Cubic BaSrV2O6 from first principles

This crystal was derived from BaSrMo2O6 (I-42m; itself made from SrTiO3 by substitution) by replacing Mo by V.

The geometry is from PBEsol (VASP, 520 eV cutoff) under symmetry constraints. Values from the machine-learned potential PET-OMat-S follow a separate relaxation.

Computing times, on virtual CPUs of a shared server
Method | k-points | One run
PBEsol (VASP) | 8×8×8 | 2.5 min on 1 CPU
PET-OMat-S | n/a | under 1 s on 1 CPU
One run is the wall time to compute the 10-atom cell from scratch, at fixed geometry with those k-points, plus any analysis of its bands, orbitals and charges, which differs between methods.

A machine-learned potential finds that this structure, once disturbed, distorts and gains at least 13 meV per atom. The density of states is a broadened average over interpolated bands, and can be 20% or more from the value at the Fermi level itself.

Method | Formation energy (eV/atom) | Volume per atom (Å³) | Bulk modulus (GPa) | Density of states at E_F (states/eV per atom)
PBEsol | −2.839 | 11.56 | n/a | 0.33
PET-OMat-S | n/a | 12.43 | 158 | n/a

It has no band gap in PBEsol, and the states at the Fermi level are mainly V d.

At 0 K, PET-OMat-S finds it unstable, with imaginary vibration at the zone centre (down to 681i cm⁻¹).

{"space_group": "Fm-3m (No. 225)", "abc_angstrom": [7.732, 7.732, 7.732], "angles": [90, 90, 90], "sites": [["O", "24d", 0, 0.25, 0.25], ["Sr", "4a", 0, 0, 0], ["V", "8c", 0.25, 0.25, 0.25], ["Ba", "4b", 0, 0, 0.5]]}